Relaxed structures: SiO2

A uniaxial stress strained SiO2 along [111]. Positive strain is tensile. The atoms and the rest of the lattice relaxed, so that the only stress is the imposed one.

SiO2 (Fd-3m), -2.4% uniaxial strain along [111], relaxed in PBEsol (Quantum ESPRESSO):
{"group": "R-3m", "cell": {"a": 5.293, "c": 12.569}, "sites": [["O", "3b", 0, 0, 0.5], ["O", "9e", 0, 0.5, 0], ["Si", "6c", 0, 0, 0.3732]]}

SiO2 (Fd-3m), -1.2% uniaxial strain along [111], relaxed in PBEsol (Quantum ESPRESSO):
{"group": "R-3m", "cell": {"a": 5.275, "c": 12.724}, "sites": [["O", "3b", 0, 0, 0.5], ["O", "9e", 0, 0.5, 0], ["Si", "6c", 0, 0, 0.3741]]}

SiO2 (Fd-3m), +1.2% uniaxial strain along [111], relaxed in PBEsol (Quantum ESPRESSO):
{"group": "R-3m", "cell": {"a": 5.241, "c": 13.033}, "sites": [["O", "3b", 0, 0, 0.5], ["O", "9e", 0, 0.5, 0], ["Si", "6c", 0, 0, 0.3758]]}

SiO2 (Fd-3m), +2.4% uniaxial strain along [111], relaxed in PBEsol (Quantum ESPRESSO):
{"group": "R-3m", "cell": {"a": 5.224, "c": 13.188}, "sites": [["O", "3a", 0, 0, 0], ["O", "9d", 0, 0.5, 0.5], ["Si", "6c", 0, 0, 0.1234]]}

SiO2 (Fd-3m), +2.4% uniaxial strain along [111], other dimensions held, relaxed in PBEsol (Quantum ESPRESSO):
{"group": "R-3m", "cell": {"a": 5.258, "c": 13.188}, "sites": [["O", "3a", 0, 0, 0], ["O", "9d", 0, 0.5, 0.5], ["Si", "6c", 0, 0, 0.1238]]}
